Computed properties of HfTa3Se8 (I-42m)

This crystal was modelled from HfZr3O8 (I-42m; itself made from ZrO2 by substitution) by replacing O by Se, then replacing Zr by Ta.

Method
PBEsol: plane-wave DFT (VASP), gave the structure
MACE-MPA-0: machine-learned potential, relaxed for itself

Computing times, on virtual CPUs of a shared server
Method | k-points | One run
PBEsol (VASP) | 7×7×7 | 3.3 min on 4 CPUs
SCAN (VASP) | 7×7×7 | 5.4 min on 8 CPUs
MACE-MPA-0 | n/a | under 1 s on 1 CPU
One run is the wall time to compute the 12-atom cell from scratch, at fixed geometry with those k-points, plus any analysis of its bands, orbitals and charges, which differs between methods.

A machine-learned potential finds that this structure, once disturbed, distorts and gains at least 221 meV per atom. The density of states is a broadened average over interpolated bands, and can be 20% or more from the value at the Fermi level itself. The orbitals' densities at the program's own Fermi level add up to more than the PBEsol density of states. Two such values in three are over 10% too low, and some by half.

Structure
data_HfTa3Se8
_symmetry_space_group_name_H-M 'I-42m'
_symmetry_Int_Tables_number 121
_cell_length_a 6.319
_cell_length_b 6.319
_cell_length_c 12.886
_cell_angle_alpha 90
_cell_angle_beta 90
_cell_angle_gamma 90
loop_
_atom_site_label
_atom_site_fract_x
_atom_site_fract_y
_atom_site_fract_z
Se1 0.2829 0.2829 0.3494
Se2 0.2557 0.2557 0.1062
Ta1 0 0 0
Ta2 0 0.5 0.25
Hf1 0 0 0.5

Properties
Property | PBEsol | MACE-MPA-0
Formation energy (eV/atom) | −0.476 | −0.498
Volume per atom (Å³) | 21.44 | 22.26
Density of states within 0.4 eV of E_F (states/eV per atom) | 0.79 | n/a

It has no band gap in PBEsol, and the states at the Fermi level are mainly Ta d.

Stability
At 0 K, MACE-MPA-0 finds it unstable, with imaginary vibration at the zone centre (down to 31i cm⁻¹).